Relaxed structures: HgTe

In HgTe, every Te atom was replaced by S or Se. Each began in the structure of HgTe, and the atoms and the lattice relaxed within its symmetry.

HgSe (F-43m), relaxed in rSCAN (VASP):
{"group": "F-43m", "cell": {"a": 6.196}, "sites": [["Hg", "4a", 0, 0, 0], ["Se", "4c", 0.25, 0.25, 0.25]]}
